NbMoW6 (Pmmn)

This crystal was built from NbW3 (Immm) by making a 2 + 2 superlattice of Nb and Mo (100) planes.

Method
The geometry is from r2SCAN (our DFT code, 500 eV cutoff) under symmetry constraints. Values from the hybrid HSE06 (our DFT code), PBEsol (our DFT code) and the machine-learned potential PET-OMat-S follow a separate relaxation.

Computing times, on virtual CPUs of a shared Intel Xeon server
Method | k-points | One run
r2SCAN (our DFT code) | 7×5×3 | 5.1 min on 2 CPUs
r2SCAN (VASP) | 7×5×3 | not given
PBEsol (our DFT code) | 7×5×3 | 4.3 min on 1 CPU
MS0 (VASP) | 7×5×3 | not given
r2SCAN+rVV10+SOC (our DFT code) | 7×5×3 | 6.8 min on 4 CPUs
HSE06 (our DFT code) | 7×5×3 | 4.8 min on 16 CPUs
PET-OMat-S | n/a | under 1 s on 1 CPU
One run is the wall time to compute the 16-atom cell from scratch, at fixed geometry with those k-points, plus any analysis of its bands, orbitals and charges, which differs between methods.

HSE06 tends to make a metal's bands too wide and its moments too large, so a GGA is often nearer to measurement. The density of states is a broadened average over interpolated bands, and can be 20% or more from the value at the Fermi level itself.

Structure
The crystal is orthorhombic (Pmmn). Its primitive cell in POSCAR format:
NbMoW6
1.0
0 4.499 0
0 0 6.3634
8.9986 0 0
Mo Nb W
2 2 12
Direct
0 0.0002 0
0.5 0.2498 0.5
0 0.4998 0
0.5 0.7502 0.5
0 0.0023 0.5
0 0.498 0.5
0.5 0.2477 0
0.5 0.752 0
0.5 0.0012 0.7508
0.5 0.4988 0.7513
0 0.2488 0.2508
0 0.7512 0.2513
0.5 0.0012 0.2492
0.5 0.4988 0.2487
0 0.2488 0.7492
0 0.7512 0.7487

Properties
Property | r2SCAN | HSE06 | PBEsol | PET-OMat-S
Formation energy (eV/atom) | −0.033 | −0.040 | −0.036 | −0.031
Volume per atom (Å³) | 16.10 | 15.98 | 15.84 | 16.34
Bulk modulus (GPa) | n/a | n/a | 299 | 273
Density of states within 0.4 eV of E_F (states/eV per atom) | 0.42 | 0.32 | 0.47 | n/a
Shear modulus (GPa) | n/a | n/a | 144 | 120
Debye temperature from elasticity (K) | n/a | n/a | 386 | 354

It has no band gap in r2SCAN, and the states at the Fermi level are mainly W d. It has none in HSE06 either.

Stability
At 0 K, PBEsol finds no imaginary vibration at the zone centre.